Relaxed structures: Si3N4

One point defect at a time was put into Si3N4: Si vacancy; H interstitial. The perfect cell has 28 atoms. Its lattice was held, and the atoms relaxed.

A neutral H interstitial in Si3N4 (P63/m), 28-atom cell, relaxed in PBE (VASP):
{"group": "P3", "cell": {"a": 7.661, "c": 5.852}, "sites": [["H", "1c", "2/3", "1/3", 0.4217], ["N", "1a", 0, 0, 0.3832], ["N", "1a", 0, 0, 0.8828], ["N", "1c", "2/3", "1/3", 0.1373], ["N", "1c", "2/3", "1/3", 0.6078], ["N", "3d", 0.0016, 0.3666, 0.8835], ["N", "3d", 0.0055, 0.3694, 0.3821], ["N", "3d", 0.0346, 0.699, 0.1322], ["N", "3d", 0.0363, 0.7, 0.6339], ["Si", "3d", 0.1011, 0.8413, 0.3822], ["Si", "3d", 0.1024, 0.8429, 0.8837], ["Si", "3d", 0.5025, 0.0595, 0.6335], ["Si", "3d", 0.5083, 0.0687, 0.1328]]}
